Relaxed structures: ScCu2InO4

In ScCu2InO4, every In atom was replaced by Al, Ga or Y. Each began in the structure of ScCu2InO4, and the atoms and the lattice relaxed within its symmetry.

ScCu2InO4 (P-3m1), relaxed in r2SCAN (our DFT code):
{"group": "P-3m1", "cell": {"a": 3.26, "c": 11.46}, "sites": [["Cu", "2d", "1/3", "2/3", 0.2455], ["In", "1b", 0, 0, 0.5], ["O", "2d", "1/3", "2/3", 0.0871], ["O", "2d", "1/3", "2/3", 0.4056], ["Sc", "1a", 0, 0, 0]]}

ScCu2InO4 (P-3m1), relaxed in rev-vdW-DF2 (VASP):
{"group": "P-3m1", "cell": {"a": 3.273, "c": 11.554}, "sites": [["Cu", "2d", "1/3", "2/3", 0.245], ["In", "1b", 0, 0, 0.5], ["O", "2d", "1/3", "2/3", 0.0865], ["O", "2d", "1/3", "2/3", 0.4049], ["Sc", "1a", 0, 0, 0]]}

ScCu2InO4 (P-3m1), relaxed in r2SCAN+D3(BJ)-ATM (our DFT code):
{"group": "P-3m1", "cell": {"a": 3.249, "c": 11.45}, "sites": [["Cu", "2d", "1/3", "2/3", 0.2455], ["In", "1b", 0, 0, 0.5], ["O", "2d", "1/3", "2/3", 0.0872], ["O", "2d", "1/3", "2/3", 0.4054], ["Sc", "1a", 0, 0, 0]]}

ScCu2InO4 (P-3m1), relaxed in LDA (CP2K):
{"group": "P-3m1", "cell": {"a": 3.227, "c": 11.373}, "sites": [["Cu", "2d", "1/3", "2/3", 0.2442], ["In", "1b", 0, 0, 0.5], ["O", "2d", "1/3", "2/3", 0.0859], ["O", "2d", "1/3", "2/3", 0.4043], ["Sc", "1a", 0, 0, 0]]}

ScCu2AlO4 (P-3m1), relaxed in r2SCAN (our DFT code):
{"group": "P-3m1", "cell": {"a": 3.029, "c": 11.388}, "sites": [["Al", "1b", 0, 0, 0.5], ["Cu", "2d", "1/3", "2/3", 0.257], ["O", "2d", "1/3", "2/3", 0.0964], ["O", "2d", "1/3", "2/3", 0.4197], ["Sc", "1a", 0, 0, 0]]}

ScCu2AlO4 (P-3m1), relaxed in PBEsol (our DFT code):
{"group": "P-3m1", "cell": {"a": 3.025, "c": 11.335}, "sites": [["Al", "1b", 0, 0, 0.5], ["Cu", "2d", "1/3", "2/3", 0.2566], ["O", "2d", "1/3", "2/3", 0.0961], ["O", "2d", "1/3", "2/3", 0.4192], ["Sc", "1a", 0, 0, 0]]}

ScCu2AlO4 (P-3m1), relaxed in rev-vdW-DF2 (VASP):
{"group": "P-3m1", "cell": {"a": 3.042, "c": 11.463}, "sites": [["Al", "1b", 0, 0, 0.5], ["Cu", "2d", "1/3", "2/3", 0.2569], ["O", "2d", "1/3", "2/3", 0.0961], ["O", "2d", "1/3", "2/3", 0.4197], ["Sc", "1a", 0, 0, 0]]}

ScCu2AlO4 (P-3m1), relaxed in r2SCAN+D3(BJ)-ATM (our DFT code):
{"group": "P-3m1", "cell": {"a": 3.018, "c": 11.376}, "sites": [["Al", "1b", 0, 0, 0.5], ["Cu", "2d", "1/3", "2/3", 0.2571], ["O", "2d", "1/3", "2/3", 0.0966], ["O", "2d", "1/3", "2/3", 0.4196], ["Sc", "1a", 0, 0, 0]]}

ScCu2AlO4 (P-3m1), relaxed in LDA (CP2K):
{"group": "P-3m1", "cell": {"a": 2.991, "c": 11.302}, "sites": [["Al", "1b", 0, 0, 0.5], ["Cu", "2d", "1/3", "2/3", 0.2567], ["O", "2d", "1/3", "2/3", 0.0961], ["O", "2d", "1/3", "2/3", 0.4195], ["Sc", "1a", 0, 0, 0]]}

ScCu2GaO4 (P-3m1), relaxed in r2SCAN (our DFT code):
{"group": "P-3m1", "cell": {"a": 3.092, "c": 11.411}, "sites": [["Cu", "2d", "1/3", "2/3", 0.2538], ["Ga", "1b", 0, 0, 0.5], ["O", "2d", "1/3", "2/3", 0.0937], ["O", "2d", "1/3", "2/3", 0.4154], ["Sc", "1a", 0, 0, 0]]}

ScCu2GaO4 (P-3m1), relaxed in rev-vdW-DF2 (VASP):
{"group": "P-3m1", "cell": {"a": 3.11, "c": 11.493}, "sites": [["Cu", "2d", "1/3", "2/3", 0.2532], ["Ga", "1b", 0, 0, 0.5], ["O", "2d", "1/3", "2/3", 0.0932], ["O", "2d", "1/3", "2/3", 0.4149], ["Sc", "1a", 0, 0, 0]]}

ScCu2GaO4 (P-3m1), relaxed in r2SCAN+D3(BJ)-ATM (our DFT code):
{"group": "P-3m1", "cell": {"a": 3.082, "c": 11.4}, "sites": [["Cu", "2d", "1/3", "2/3", 0.2538], ["Ga", "1b", 0, 0, 0.5], ["O", "2d", "1/3", "2/3", 0.0939], ["O", "2d", "1/3", "2/3", 0.4153], ["Sc", "1a", 0, 0, 0]]}

ScCu2GaO4 (P-3m1), relaxed in LDA (CP2K):
{"group": "P-3m1", "cell": {"a": 3.061, "c": 11.328}, "sites": [["Cu", "2d", "1/3", "2/3", 0.2528], ["Ga", "1b", 0, 0, 0.5], ["O", "2d", "1/3", "2/3", 0.093], ["O", "2d", "1/3", "2/3", 0.4146], ["Sc", "1a", 0, 0, 0]]}

ScCu2YO4 (P-3m1), relaxed in r2SCAN (our DFT code):
{"group": "P-3m1", "cell": {"a": 3.381, "c": 11.348}, "sites": [["Cu", "2d", "1/3", "2/3", 0.2431], ["O", "2d", "1/3", "2/3", 0.0835], ["O", "2d", "1/3", "2/3", 0.4031], ["Sc", "1a", 0, 0, 0], ["Y", "1b", 0, 0, 0.5]]}

ScCu2YO4 (P-3m1), relaxed in rev-vdW-DF2 (VASP):
{"group": "P-3m1", "cell": {"a": 3.382, "c": 11.426}, "sites": [["Cu", "2d", "1/3", "2/3", 0.2434], ["O", "2d", "1/3", "2/3", 0.0835], ["O", "2d", "1/3", "2/3", 0.4037], ["Sc", "1a", 0, 0, 0], ["Y", "1b", 0, 0, 0.5]]}

ScCu2YO4 (P-3m1), relaxed in r2SCAN+D3(BJ)-ATM (our DFT code):
{"group": "P-3m1", "cell": {"a": 3.37, "c": 11.336}, "sites": [["Cu", "2d", "1/3", "2/3", 0.243], ["O", "2d", "1/3", "2/3", 0.0836], ["O", "2d", "1/3", "2/3", 0.403], ["Sc", "1a", 0, 0, 0], ["Y", "1b", 0, 0, 0.5]]}

ScCu2YO4 (P-3m1), relaxed in LDA (CP2K):
{"group": "P-3m1", "cell": {"a": 3.331, "c": 11.218}, "sites": [["Cu", "2d", "1/3", "2/3", 0.243], ["O", "2d", "1/3", "2/3", 0.0828], ["O", "2d", "1/3", "2/3", 0.4038], ["Sc", "1a", 0, 0, 0], ["Y", "1b", 0, 0, 0.5]]}

ScCu2YO4 (P-3m1), held on the lattice of ScCu2InO4, relaxed in r2SCAN (our DFT code):
{"group": "P-3m1", "cell": {"a": 3.26, "c": 11.46}, "sites": [["Cu", "2d", "1/3", "2/3", 0.2427], ["O", "2d", "1/3", "2/3", 0.0855], ["O", "2d", "1/3", "2/3", 0.4003], ["Sc", "1a", 0, 0, 0], ["Y", "1b", 0, 0, 0.5]]}

ScCu2YO4 (P-3m1), held on the lattice of ScCu2InO4, relaxed in PBEsol (our DFT code):
{"group": "P-3m1", "cell": {"a": 3.253, "c": 11.411}, "sites": [["Cu", "2d", "1/3", "2/3", 0.2427], ["O", "2d", "1/3", "2/3", 0.0853], ["O", "2d", "1/3", "2/3", 0.4004], ["Sc", "1a", 0, 0, 0], ["Y", "1b", 0, 0, 0.5]]}

ScCu2YO4 (P-3m1), held on the lattice of ScCu2InO4, relaxed in rev-vdW-DF2 (VASP):
{"group": "P-3m1", "cell": {"a": 3.273, "c": 11.554}, "sites": [["Cu", "2d", "1/3", "2/3", 0.2431], ["O", "2d", "1/3", "2/3", 0.0854], ["O", "2d", "1/3", "2/3", 0.401], ["Sc", "1a", 0, 0, 0], ["Y", "1b", 0, 0, 0.5]]}

ScCu2YO4 (P-3m1), held on the lattice of ScCu2InO4, relaxed in r2SCAN+D3(BJ)-ATM (our DFT code):
{"group": "P-3m1", "cell": {"a": 3.249, "c": 11.45}, "sites": [["Cu", "2d", "1/3", "2/3", 0.2426], ["O", "2d", "1/3", "2/3", 0.0855], ["O", "2d", "1/3", "2/3", 0.4], ["Sc", "1a", 0, 0, 0], ["Y", "1b", 0, 0, 0.5]]}

ScCu2YO4 (P-3m1), held on the lattice of ScCu2InO4, relaxed in LDA (CP2K):
{"group": "P-3m1", "cell": {"a": 3.227, "c": 11.373}, "sites": [["Cu", "2d", "1/3", "2/3", 0.2427], ["O", "2d", "1/3", "2/3", 0.0849], ["O", "2d", "1/3", "2/3", 0.4009], ["Sc", "1a", 0, 0, 0], ["Y", "1b", 0, 0, 0.5]]}
